Relaxed structures: SrCu2O3

The amount of C in SrCu2O3 was varied, by putting it in place of one O atom (6-fold site) in cells of 36, 24 and 12 atoms. In each cell the atoms and the lattice relaxed.

SrCu2O3 (Cmmm), relaxed in r2SCAN (our DFT code):
{"group": "Cmmm", "cell": {"a": 3.929, "b": 11.476, "c": 3.511}, "sites": [["Cu", "4j", 0, 0.3352, 0.5], ["O", "2c", 0, 0.5, 0.5], ["O", "4j", 0, 0.1708, 0.5], ["Sr", "2a", 0, 0, 0]]}

SrCu2O3 (Cmmm), relaxed in LDA (GPAW):
{"group": "Cmmm", "cell": {"a": 3.876, "b": 11.364, "c": 3.425}, "sites": [["Cu", "4j", 0, 0.3352, 0.5], ["O", "2c", 0, 0.5, 0.5], ["O", "4j", 0, 0.1702, 0.5], ["Sr", "2a", 0, 0, 0]]}

C substituting for O (6-fold site) in SrCu2O3 (Cmmm), 5.56% C, relaxed in r2SCAN (our DFT code):
{"group": "C2/m", "cell": {"a": 11.884, "b": 11.37, "c": 8.179, "beta": 118.94}, "sites": [["C", "2d", 0, 0.5, 0.5], ["Cu", "4g", 0, 0.1658, 0], ["Cu", "4h", 0, 0.3413, 0.5], ["Cu", "8j", 0.1652, 0.1662, 0.4991], ["Cu", "8j", 0.1666, 0.3353, 0.9985], ["O", "2a", 0, 0, 0], ["O", "4g", 0, 0.331, 0], ["O", "4h", 0, 0.1729, 0.5], ["O", "4i", 0.1618, 0, 0.4978], ["O", "4i", 0.1714, 0.5, 0.0094], ["O", "8j", 0.1656, 0.1703, 0.9979], ["O", "8j", 0.1695, 0.3323, 0.5008], ["Sr", "4i", 0.0824, 0, 0.7461], ["Sr", "4i", 0.0875, 0.5, 0.2439], ["Sr", "4i", 0.2414, 0, 0.24]]}

C substituting for O (6-fold site) in SrCu2O3 (Cmmm), 5.56% C, relaxed in PBEsol (our DFT code):
{"group": "C2/m", "cell": {"a": 11.859, "b": 11.324, "c": 8.119, "beta": 119.09}, "sites": [["C", "2d", 0, 0.5, 0.5], ["Cu", "4g", 0, 0.1657, 0], ["Cu", "4h", 0, 0.3415, 0.5], ["Cu", "8j", 0.1652, 0.1662, 0.499], ["Cu", "8j", 0.1661, 0.3353, 0.997], ["O", "2a", 0, 0, 0], ["O", "4g", 0, 0.3311, 0], ["O", "4h", 0, 0.174, 0.5], ["O", "4i", 0.1605, 0, 0.4981], ["O", "4i", 0.1702, 0.5, 0.0071], ["O", "8j", 0.1657, 0.1699, 0.9982], ["O", "8j", 0.1704, 0.3328, 0.5008], ["Sr", "4i", 0.0827, 0, 0.7465], ["Sr", "4i", 0.0882, 0.5, 0.244], ["Sr", "4i", 0.2409, 0, 0.2405]]}

C substituting for O (6-fold site) in SrCu2O3 (Cmmm), 5.56% C, relaxed in r2SCAN+rVV10 (our DFT code):
{"group": "C2/m", "cell": {"a": 11.851, "b": 11.355, "c": 8.099, "beta": 119.15}, "sites": [["C", "2d", 0, 0.5, 0.5], ["Cu", "4g", 0, 0.1658, 0], ["Cu", "4h", 0, 0.3412, 0.5], ["Cu", "8j", 0.1653, 0.1663, 0.4992], ["Cu", "8j", 0.1665, 0.3352, 0.9979], ["O", "2a", 0, 0, 0], ["O", "4g", 0, 0.3308, 0], ["O", "4h", 0, 0.1728, 0.5], ["O", "4i", 0.1621, 0, 0.4981], ["O", "4i", 0.1707, 0.5, 0.0077], ["O", "8j", 0.1657, 0.1702, 0.9979], ["O", "8j", 0.1693, 0.3324, 0.5008], ["Sr", "4i", 0.0824, 0, 0.7463], ["Sr", "4i", 0.0875, 0.5, 0.2438], ["Sr", "4i", 0.2414, 0, 0.2404]]}

C substituting for O (6-fold site) in SrCu2O3 (Cmmm), 5.56% C, relaxed in HSE06 (our DFT code):
{"group": "C2/m", "cell": {"a": 11.949, "b": 11.326, "c": 8.244, "beta": 118.88}, "sites": [["C", "2d", 0, 0.5, 0.5], ["Cu", "4g", 0, 0.1659, 0], ["Cu", "4h", 0, 0.338, 0.5], ["Cu", "8j", 0.1666, 0.1668, 0.4988], ["Cu", "8j", 0.1673, 0.3353, 0.0002], ["O", "2a", 0, 0, 0], ["O", "4g", 0, 0.3315, 0], ["O", "4h", 0, 0.1708, 0.5], ["O", "4i", 0.1612, 0, 0.497], ["O", "4i", 0.1731, 0.5, 0.0133], ["O", "8j", 0.1634, 0.336, 0.5011], ["O", "8j", 0.1655, 0.1703, 0.9977], ["Sr", "4i", 0.0815, 0, 0.7435], ["Sr", "4i", 0.0874, 0.5, 0.2431], ["Sr", "4i", 0.2406, 0, 0.2372]]}

C substituting for O (6-fold site) in SrCu2O3 (Cmmm), 8.33% C, relaxed in r2SCAN (our DFT code):
{"group": "C2/m", "cell": {"a": 8.229, "b": 11.346, "c": 7.95, "beta": 118.87}, "sites": [["C", "2a", 0, 0, 0], ["Cu", "4g", 0, 0.1584, 0], ["Cu", "4h", 0, 0.1647, 0.5], ["Cu", "8j", 0.0033, 0.3337, 0.7528], ["O", "2c", 0, 0, 0.5], ["O", "4g", 0, 0.3277, 0], ["O", "4h", 0, 0.329, 0.5], ["O", "4i", 0.0032, 0.5, 0.2529], ["O", "8j", 0.001, 0.1672, 0.7464], ["Sr", "4i", 0.241, 0.5, 0.1281], ["Sr", "4i", 0.2426, 0.5, 0.6137]]}

C substituting for O (6-fold site) in SrCu2O3 (Cmmm), 8.33% C, relaxed in PBEsol (our DFT code):
{"group": "C2/m", "cell": {"a": 8.157, "b": 11.305, "c": 7.936, "beta": 119.1}, "sites": [["C", "2a", 0, 0, 0], ["Cu", "4g", 0, 0.1584, 0], ["Cu", "4h", 0, 0.1648, 0.5], ["Cu", "8j", 0.0045, 0.334, 0.7533], ["O", "2c", 0, 0, 0.5], ["O", "4g", 0, 0.3271, 0], ["O", "4h", 0, 0.3295, 0.5], ["O", "4i", 0.0023, 0.5, 0.2525], ["O", "8j", 0.0016, 0.1673, 0.7462], ["Sr", "4i", 0.2415, 0.5, 0.1293], ["Sr", "4i", 0.2432, 0.5, 0.6131]]}

C substituting for O (6-fold site) in SrCu2O3 (Cmmm), 8.33% C, relaxed in r2SCAN+rVV10 (our DFT code):
{"group": "C2/m", "cell": {"a": 8.145, "b": 11.331, "c": 7.931, "beta": 119.12}, "sites": [["C", "2a", 0, 0, 0], ["Cu", "4g", 0, 0.1585, 0], ["Cu", "4h", 0, 0.1649, 0.5], ["Cu", "8j", 0.0039, 0.3337, 0.7531], ["O", "2c", 0, 0, 0.5], ["O", "4g", 0, 0.3276, 0], ["O", "4h", 0, 0.3291, 0.5], ["O", "4i", 0.0019, 0.5, 0.2521], ["O", "8j", 0.0011, 0.1671, 0.7464], ["Sr", "4i", 0.2412, 0.5, 0.1286], ["Sr", "4i", 0.2428, 0.5, 0.6134]]}

C substituting for O (6-fold site) in SrCu2O3 (Cmmm), 8.33% C, relaxed in HSE06 (our DFT code):
{"group": "C2/m", "cell": {"a": 8.301, "b": 11.315, "c": 7.966, "beta": 118.57}, "sites": [["C", "2a", 0, 0, 0], ["Cu", "4g", 0, 0.1601, 0], ["Cu", "4h", 0, 0.1642, 0.5], ["Cu", "8j", 0.0017, 0.3332, 0.7518], ["O", "2c", 0, 0, 0.5], ["O", "4g", 0, 0.3306, 0], ["O", "4h", 0, 0.3286, 0.5], ["O", "4i", 0.0078, 0.5, 0.2567], ["O", "8j", 0.0008, 0.1651, 0.7503], ["Sr", "4i", 0.24, 0.5, 0.1265], ["Sr", "4i", 0.2414, 0.5, 0.6147]]}

C substituting for O (6-fold site) in SrCu2O3 (Cmmm), 8.33% C, relaxed in HISS (our DFT code) (doubtful: it relaxed to a cell whose proportions differ from the given one's by over 8%):
{"group": "C2/m", "cell": {"a": 8.312, "b": 10.958, "c": 8.312, "beta": 119.57}, "sites": [["C", "2a", 0, 0, 0], ["Cu", "4g", 0, 0.1642, 0], ["Cu", "4h", 0, 0.1659, 0.5], ["Cu", "8j", 0.0014, 0.331, 0.7508], ["O", "2c", 0, 0, 0.5], ["O", "4g", 0, 0.3336, 0], ["O", "4h", 0, 0.3308, 0.5], ["O", "4i", 0.0135, 0.5, 0.2631], ["O", "8j", 0.0032, 0.1604, 0.7849], ["Sr", "4i", 0.2422, 0.5, 0.61], ["Sr", "4i", 0.2448, 0.5, 0.1384]]}

C substituting for O (6-fold site) in SrCu2O3 (Cmmm), 16.7% C, relaxed in r2SCAN (our DFT code):
12
Lattice="4.0167 0.0015 3.6496 -4.0167 -0.0015 3.6496 2.0065 -5.6315 0" pbc="T T T"
Sr 0 0 0
Cu 0.004 -3.771 1.825
O 1.961 -3.713 1.825
O -0.048 -1.902 1.825
Cu 2.013 -1.809 1.825
O -2.008 -0.001 1.825
C 2.008 0.001 1.825
Sr 0 0 3.65
Cu -0.006 -3.823 5.474
O 2.054 -3.729 5.474
O 0.045 -1.918 5.474
Cu 2.003 -1.861 5.474

C substituting for O (6-fold site) in SrCu2O3 (Cmmm), 16.7% C, relaxed in PBEsol (our DFT code):
12
Lattice="4.0023 0.0008 3.6071 -4.0023 -0.0008 3.6071 2.0001 -5.6157 0" pbc="T T T"
Sr 0 0 0
Cu 0.004 -3.761 1.804
O 1.96 -3.7 1.804
O -0.042 -1.894 1.804
Cu 2.004 -1.805 1.804
O -2.001 0 1.804
C 2.001 0 1.804
Sr 0 0 3.607
Cu -0.004 -3.811 5.411
O 2.042 -3.721 5.411
O 0.041 -1.916 5.411
Cu 1.996 -1.855 5.411

C substituting for O (6-fold site) in SrCu2O3 (Cmmm), 16.7% C, relaxed in LDA (GPAW):
12
Lattice="3.9595 0.0012 3.5354 -3.9595 -0.0012 3.5354 1.9782 -5.5877 0" pbc="T T T"
Sr 0 0 0
Cu 0.003 -3.742 1.768
O 1.948 -3.687 1.768
O -0.031 -1.883 1.768
Cu 1.983 -1.799 1.768
O -1.98 -0.001 1.768
C 1.98 0.001 1.768
Sr 0 0 3.535
Cu -0.004 -3.789 5.303
O 2.009 -3.705 5.303
O 0.03 -1.9 5.303
Cu 1.976 -1.846 5.303

C substituting for O (6-fold site) in SrCu2O3 (Cmmm), 16.7% C, relaxed in r2SCAN+rVV10 (our DFT code):
12
Lattice="4.0003 0.0014 3.6009 -4.0003 -0.0014 3.6009 1.9983 -5.6313 0" pbc="T T T"
Sr 0 0 0
Cu 0.004 -3.771 1.8
O 1.958 -3.713 1.8
O -0.043 -1.905 1.8
Cu 2.004 -1.811 1.8
O -2 -0.001 1.8
C 2 0.001 1.8
Sr 0 0 3.601
Cu -0.005 -3.821 5.401
O 2.041 -3.727 5.401
O 0.04 -1.919 5.401
Cu 1.995 -1.86 5.401
